Relaxed structures: In2SeS

The amount of Sb in a sheet of In2SeS was varied, by putting it in place of one Se atom in cells of 36 and 16 atoms. In each cell the atoms and the in-plane lattice relaxed.

Sb substituting for Se in a sheet of In2SeS, 11.1% Sb, spin-polarized, relaxed in PBE (GPAW):
36
Lattice="11.9571 0 0 -5.9785 10.3552 0 0 0 18.2967" pbc="T T F"
Sb 1.993 1.151 6.017
Se 5.986 1.155 6.531
Se 9.957 1.155 6.531
Se -0.007 4.607 6.531
Se 3.993 4.607 6.531
Se 7.971 4.602 6.521
Se -1.993 8.046 6.531
Se 5.978 8.046 6.531
Se 1.993 8.054 6.513
In 0.062 2.265 7.831
In 3.923 2.265 7.831
In 1.993 5.757 7.844
In 0.004 9.202 7.844
In 3.982 9.202 7.844
In -3.986 9.277 7.831
In 7.971 2.314 7.868
In -2.004 5.746 7.868
In 5.99 5.746 7.868
In 0.005 2.298 10.654
In 3.98 2.298 10.654
In 7.971 2.305 10.682
In -1.996 5.751 10.682
In 1.993 5.757 10.661
In 5.982 5.751 10.682
In -3.986 9.211 10.654
In 0.003 9.203 10.661
In 3.983 9.203 10.661
S 5.975 1.148 11.797
S 9.968 1.148 11.797
S 1.993 1.151 11.807
S 0.004 4.601 11.797
S 3.982 4.601 11.797
S 7.971 4.602 11.825
S -1.992 8.058 11.797
S 1.993 8.054 11.802
S 5.978 8.058 11.797

Sb substituting for Se in a sheet of In2SeS, 25% Sb, relaxed in PBE (GPAW):
16
Lattice="7.9346 0 0 -3.9673 6.8716 0 0 0 18.2967" pbc="T T F"
Sb 1.984 1.145 6.039
Se 5.951 1.157 6.53
Se -0.01 4.575 6.53
Se 3.977 4.575 6.53
In 0.064 2.254 7.869
In 3.903 2.254 7.869
In 1.984 5.726 7.853
In -1.984 5.8 7.869
In 0 2.291 10.686
In 3.968 2.291 10.686
In -1.984 5.726 10.686
In 1.984 5.726 10.674
S 1.984 1.145 11.837
S 5.951 1.14 11.828
S 0.005 4.584 11.828
S 3.963 4.584 11.828
